Relaxed structures: Ir5Pt

Biaxial strain was applied to Ir5Pt in the (001) plane. Positive strain is tensile. The atoms and the rest of the lattice relaxed, so that the only stress is the imposed one.

Ir5Pt (Cmmm), relaxed in vdW-DF2 (VASP):
{"group": "Cmmm", "cell": {"a": 4.001, "b": 12.051, "c": 4.001}, "sites": [["Ir", "2a", 0, 0, 0], ["Ir", "4i", 0, 0.3312, 0], ["Ir", "4j", 0, 0.1711, 0.5], ["Pt", "2c", 0, 0.5, 0.5]]}

Ir5Pt (Cmmm), relaxed in HSE06 (our DFT code):
{"group": "Cmmm", "cell": {"a": 3.837, "b": 11.561, "c": 3.834}, "sites": [["Ir", "2a", 0, 0, 0], ["Ir", "4i", 0, 0.3316, 0], ["Ir", "4j", 0, 0.1714, 0.5], ["Pt", "2c", 0, 0.5, 0.5]]}

Ir5Pt (Cmmm), relaxed in HSE12s (our DFT code):
{"group": "Cmmm", "cell": {"a": 3.827, "b": 11.531, "c": 3.822}, "sites": [["Ir", "2a", 0, 0, 0], ["Ir", "4i", 0, 0.3314, 0], ["Ir", "4j", 0, 0.1713, 0.5], ["Pt", "2c", 0, 0.5, 0.5]]}

Ir5Pt (Cmmm), -1% biaxial strain in the (001) plane, relaxed in r2SCAN (our DFT code):
{"group": "Cmmm", "cell": {"a": 3.817, "b": 11.495, "c": 3.888}, "sites": [["Ir", "2a", 0, 0, 0], ["Ir", "4i", 0, 0.3314, 0], ["Ir", "4j", 0, 0.1705, 0.5], ["Pt", "2c", 0, 0.5, 0.5]]}

Ir5Pt (Cmmm), -1% biaxial strain in the (001) plane, relaxed in PBEsol (our DFT code):
{"group": "Cmmm", "cell": {"a": 3.801, "b": 11.446, "c": 3.874}, "sites": [["Ir", "2a", 0, 0, 0], ["Ir", "4i", 0, 0.3315, 0], ["Ir", "4j", 0, 0.1702, 0.5], ["Pt", "2c", 0, 0.5, 0.5]]}

Ir5Pt (Cmmm), -1% biaxial strain in the (001) plane, relaxed in HSE06 (our DFT code):
{"group": "Cmmm", "cell": {"a": 3.799, "b": 11.445, "c": 3.866}, "sites": [["Ir", "2a", 0, 0, 0], ["Ir", "4i", 0, 0.3315, 0], ["Ir", "4j", 0, 0.1709, 0.5], ["Pt", "2c", 0, 0.5, 0.5]]}

Ir5Pt (Cmmm), -1% biaxial strain in the (001) plane, relaxed in HSE12s (our DFT code):
{"group": "Cmmm", "cell": {"a": 3.788, "b": 11.415, "c": 3.854}, "sites": [["Ir", "2a", 0, 0, 0], ["Ir", "4i", 0, 0.3314, 0], ["Ir", "4j", 0, 0.1709, 0.5], ["Pt", "2c", 0, 0.5, 0.5]]}

Ir5Pt (Cmmm), +1% biaxial strain in the (001) plane, relaxed in r2SCAN (our DFT code):
{"group": "Cmmm", "cell": {"a": 3.894, "b": 11.727, "c": 3.823}, "sites": [["Ir", "2a", 0, 0, 0], ["Ir", "4i", 0, 0.3314, 0], ["Ir", "4j", 0, 0.1713, 0.5], ["Pt", "2c", 0, 0.5, 0.5]]}

Ir5Pt (Cmmm), +1% biaxial strain in the (001) plane, relaxed in PBEsol (our DFT code):
{"group": "Cmmm", "cell": {"a": 3.878, "b": 11.678, "c": 3.809}, "sites": [["Ir", "2a", 0, 0, 0], ["Ir", "4i", 0, 0.3315, 0], ["Ir", "4j", 0, 0.1709, 0.5], ["Pt", "2c", 0, 0.5, 0.5]]}

Ir5Pt (Cmmm), +1% biaxial strain in the (001) plane, relaxed in HSE06 (our DFT code):
{"group": "Cmmm", "cell": {"a": 3.875, "b": 11.676, "c": 3.802}, "sites": [["Ir", "2a", 0, 0, 0], ["Ir", "4i", 0, 0.3317, 0], ["Ir", "4j", 0, 0.172, 0.5], ["Pt", "2c", 0, 0.5, 0.5]]}

Ir5Pt (Cmmm), +1% biaxial strain in the (001) plane, relaxed in HSE12s (our DFT code):
{"group": "Cmmm", "cell": {"a": 3.865, "b": 11.646, "c": 3.791}, "sites": [["Ir", "2a", 0, 0, 0], ["Ir", "4i", 0, 0.3316, 0], ["Ir", "4j", 0, 0.1719, 0.5], ["Pt", "2c", 0, 0.5, 0.5]]}

Ir5Pt (Cmmm), +2% biaxial strain in the (001) plane, relaxed in r2SCAN (our DFT code):
{"group": "Cmmm", "cell": {"a": 3.932, "b": 11.843, "c": 3.791}, "sites": [["Ir", "2a", 0, 0, 0], ["Ir", "4i", 0, 0.3315, 0], ["Ir", "4j", 0, 0.1717, 0.5], ["Pt", "2c", 0, 0.5, 0.5]]}

Ir5Pt (Cmmm), +2% biaxial strain in the (001) plane, relaxed in PBEsol (our DFT code):
{"group": "Cmmm", "cell": {"a": 3.917, "b": 11.793, "c": 3.777}, "sites": [["Ir", "2a", 0, 0, 0], ["Ir", "4i", 0, 0.3316, 0], ["Ir", "4j", 0, 0.1713, 0.5], ["Pt", "2c", 0, 0.5, 0.5]]}

Ir5Pt (Cmmm), +2% biaxial strain in the (001) plane, relaxed in vdW-DF2 (VASP):
{"group": "Cmmm", "cell": {"a": 4.081, "b": 12.292, "c": 3.933}, "sites": [["Ir", "2a", 0, 0, 0], ["Ir", "4i", 0, 0.3314, 0], ["Ir", "4j", 0, 0.1721, 0.5], ["Pt", "2c", 0, 0.5, 0.5]]}

Ir5Pt (Cmmm), +2% biaxial strain in the (001) plane, relaxed in HSE06 (our DFT code):
{"group": "Cmmm", "cell": {"a": 3.914, "b": 11.792, "c": 3.769}, "sites": [["Ir", "2a", 0, 0, 0], ["Ir", "4i", 0, 0.3319, 0], ["Ir", "4j", 0, 0.1726, 0.5], ["Pt", "2c", 0, 0.5, 0.5]]}

Ir5Pt (Cmmm), +2% biaxial strain in the (001) plane, relaxed in HSE12s (our DFT code):
{"group": "Cmmm", "cell": {"a": 3.903, "b": 11.761, "c": 3.759}, "sites": [["Ir", "2a", 0, 0, 0], ["Ir", "4i", 0, 0.3318, 0], ["Ir", "4j", 0, 0.1725, 0.5], ["Pt", "2c", 0, 0.5, 0.5]]}

Ir5Pt (Cmmm), +2% biaxial strain in the (001) plane, other dimensions held, relaxed in r2SCAN (our DFT code):
{"group": "Cmmm", "cell": {"a": 3.932, "b": 11.843, "c": 3.855}, "sites": [["Ir", "2a", 0, 0, 0], ["Ir", "4i", 0, 0.3312, 0], ["Ir", "4j", 0, 0.1717, 0.5], ["Pt", "2c", 0, 0.5, 0.5]]}

Ir5Pt (Cmmm), +2% biaxial strain in the (001) plane, other dimensions held, relaxed in PBEsol (our DFT code):
{"group": "Cmmm", "cell": {"a": 3.917, "b": 11.793, "c": 3.841}, "sites": [["Ir", "2a", 0, 0, 0], ["Ir", "4i", 0, 0.3313, 0], ["Ir", "4j", 0, 0.1713, 0.5], ["Pt", "2c", 0, 0.5, 0.5]]}

Ir5Pt (Cmmm), +2% biaxial strain in the (001) plane, other dimensions held, relaxed in HSE06 (our DFT code):
{"group": "Cmmm", "cell": {"a": 3.914, "b": 11.792, "c": 3.834}, "sites": [["Ir", "2a", 0, 0, 0], ["Ir", "4i", 0, 0.3315, 0], ["Ir", "4j", 0, 0.1725, 0.5], ["Pt", "2c", 0, 0.5, 0.5]]}

Ir5Pt (Cmmm), +2% biaxial strain in the (001) plane, other dimensions held, relaxed in HSE12s (our DFT code):
{"group": "Cmmm", "cell": {"a": 3.903, "b": 11.761, "c": 3.822}, "sites": [["Ir", "2a", 0, 0, 0], ["Ir", "4i", 0, 0.3313, 0], ["Ir", "4j", 0, 0.1724, 0.5], ["Pt", "2c", 0, 0.5, 0.5]]}
